Crystal record: Li2TeSeO6F2 (Cm)

Li2TeSeO6F2 was built from LiSO3F (C2/m) by replacing S by Se, then replacing 50% of the Se by Te in an ordered pattern.

How was it computed?
r2SCAN+D3(BJ): meta-GGA DFT, gave the structure
HSE06+D3(BJ): hybrid DFT, relaxed for itself
rVV10: plane-wave DFT, relaxed for itself

Computing times, on virtual CPUs of a shared AMD EPYC server
Method | k-points | One run
r2SCAN+D3(BJ) | 5×5×6 | 1.7 min on 1 CPU
rVV10 | 5×5×6 | 66 s on 1 CPU
r2SCAN+D4 | 5×5×6 | 59 s on 1 CPU
DD-r2SCANH | 3×3×3 | 90 s on 1 CPU
HSE06+D3(BJ) | 3×3×4 | 87 s on 1 CPU
One run is the wall time to compute the 12-atom cell from scratch, at fixed geometry with those k-points, plus any analysis of its bands, orbitals and charges, which differs between methods. One run of DD-r2SCANH leaves out the run for its permittivity. Semilocal runs correct the energies, forces and stresses of HSE06+D3(BJ) for a coarse k-mesh, and a single run's time leaves them out.

Spin-orbit coupling is left out of the properties listed below, though the crystal holds Te. HSE06+D3(BJ): In tests on layered crystals, this functional made a layer's own lattice about 1% too small, and put the layers about 3% too close. The HSE06+D3(BJ) k-mesh is coarse, which can put its gap about 0.05 eV off.

What does the calculation predict?
Method | Band gap (eV) | Formation energy (eV/atom) | Volume per atom (Å³) | Bulk modulus (GPa)
r2SCAN+D3(BJ) | 3.39 | −1.407 | 13.85 | n/a
HSE06+D3(BJ) | 4.88 | −1.324 | 13.94 | 19
rVV10 | 2.26 | −1.360 | 14.21 | 20

In r2SCAN+D3(BJ) the valence edge is mainly O p. The hybrid DD-r2SCANH in a DFT program disagrees on the band gap, giving 7.37 eV.

What is known of its stability?
At 0 K, r2SCAN+D3(BJ) finds no imaginary vibration at the zone centre. Its r2SCAN+D3(BJ) energy of mixing from LiSeO3F and LiTeO3F in the C2/m structure is +4 meV/atom.

Where are the atoms?
The crystal is monoclinic (Cm). Its primitive cell in extended XYZ format, in Å:
12
Lattice="0.9135 -5.9859 -0.0328 6.0516 -0.2097 -0.0328 -0.1681 0.1495 4.6151" pbc="T T T"
Li 1.682 -4.747 4.501
Li 4.91 -1.118 4.501
O 0.692 -0.616 0.889
O 5.997 -5.335 3.548
O 3.333 -4.809 3.505
O 3.67 -1.197 1.132
O 1.616 -3.505 1.132
O 5.165 -2.75 3.505
F 1.922 -1.71 3.218
F 4.813 -4.281 1.463
Te 1.996 -1.775 1.327
Se 4.817 -4.285 3.192